Computed properties of Ba2CrReO6 (Fm-3m)

This crystal was built from Sr2CrReO6 (Fm-3m) by replacing Sr by Ba.

How was it computed?
The geometry is from PBE (Quantum ESPRESSO, 45 Ry cutoff) under symmetry constraints. Values from the machine-learned potential MACE-MPA-0 follow a separate relaxation.

Computing times, on virtual CPUs of a shared server
Method | k-points | One run
PBE (Quantum ESPRESSO) | 7×7×7 | 2 min on 4 CPUs
revTPSS (VASP) | 7×7×7 | not given
MACE-MPA-0 | n/a | under 1 s on 1 CPU
One run is the wall time to compute the 10-atom cell from scratch, at fixed geometry with those k-points, plus any analysis of its bands, orbitals and charges, which differs between methods.

PBE often misses the gap of magnetic compounds like this one. The spins were started parallel, and another order may lie lower.

What does the calculation predict?
Property | Method and value
Volume per atom (Å³) | MACE-MPA-0 gives 13.47
Bulk modulus (GPa) | MACE-MPA-0 gives 116

What is known of its stability?
At 0 K, PBE in the program VASP finds no imaginary vibration at the zone centre.

Where are the atoms?
The crystal is cubic (Fm-3m). Its primitive cell in extended XYZ format, in Å:
10
Lattice="5.679 0 0 2.8395 -4.9181 0 2.8395 -1.6394 -4.6368" pbc="T T T"
O 5.679 -1.626 -1.15
O 5.679 -4.931 -3.487
O 4.248 -4.105 -1.15
O 7.11 -2.452 -3.487
O 4.248 -2.452 -3.487
O 7.11 -4.105 -1.15
Cr 5.679 -3.279 -2.318
Ba 2.839 -1.639 -1.159
Ba 8.518 -4.918 -3.478
Re 0 0 0